Relaxed structures: La2ReO5

Films of La2ReO5 were cut with (100) or (101) faces. Each has the bulk's composition, and bare surfaces. The in-plane lattice was held at the bulk's, and all atoms relaxed.

La2ReO5 (I4/m), relaxed in PBEsol (Quantum ESPRESSO):
{"group": "I4/m", "cell": {"a": 8.883, "c": 5.983}, "sites": [["La", "8h", 0.105, 0.3176, 0], ["O", "4d", 0, 0.5, 0.25], ["O", "16i", 0.0952, 0.8118, 0.2412], ["Re", "4e", 0, 0, 0.3119]]}

The (100) surface of La2ReO5 (I4/m), 8.9 Å film, relaxed in PBEsol (Quantum ESPRESSO):
32
Lattice="8.8833 0 0 0 5.9829 0 0 0 20.8073" pbc="T T F"
O 5.409 1.49 6.646
O 5.409 4.493 6.646
La 1.172 0 6.781
O 2.732 1.499 7.478
La 7.073 2.991 7.456
O 2.732 4.484 7.478
O 8.872 1.469 7.977
O 8.872 4.514 7.977
Re 4.46 1.128 8.16
Re 4.46 4.855 8.16
O 6.124 1.596 9.126
O 6.124 4.387 9.126
La 1.67 2.991 9.202
La 7.932 0 9.781
O 3.64 1.586 9.942
O 3.64 4.397 9.942
O 0.802 1.406 10.865
O 0.802 4.577 10.865
La 5.392 2.991 11.026
La 2.771 0 11.605
O 7.201 1.395 11.682
O 7.201 4.588 11.682
Re 8.864 1.864 12.648
Re 8.864 4.119 12.648
O 4.453 1.522 12.83
O 4.453 4.461 12.83
O 1.709 1.492 13.329
O 1.709 4.491 13.329
La 6.252 0 13.351
La 3.269 2.991 14.027
O 7.916 1.501 14.161
O 7.916 4.481 14.161

The (101) surface of La2ReO5 (I4/m), 9.9 Å film, relaxed in PBEsol (Quantum ESPRESSO):
32
Lattice="6.9574 -0.0051 0 -1.2812 6.8384 0 0 0 22.2199" pbc="T T F"
O 2.354 4.944 6.536
O 0.26 3.485 7.006
Re 0.631 5.236 7.19
La 2.653 2.548 7.294
O 4.705 1.748 7.572
O 2.422 0.1 7.74
O -0.988 5.505 8.14
La 3.68 6.373 8.189
O 3.591 3.961 8.928
La 5.874 3.007 9.165
O 1.441 2.41 9.327
O 6.076 0.743 9.899
La 1.364 0.069 10.221
Re 2.073 4.063 10.186
O 2.456 5.985 10.271
O 0.266 4.458 10.771
O 4.834 2.854 11.449
O 2.644 1.327 11.949
La 5.016 0.405 11.999
Re 3.027 3.249 12.034
O -0.977 6.569 12.321
O 3.659 4.902 12.893
La -0.775 4.305 13.055
O 1.509 3.352 13.292
La 1.42 0.939 14.03
O 6.088 1.807 14.08
O 3.959 0.374 14.48
O 0.395 5.565 14.648
La 2.447 4.764 14.926
Re 4.468 2.077 15.03
O 4.839 3.827 15.214
O 2.746 2.368 15.684
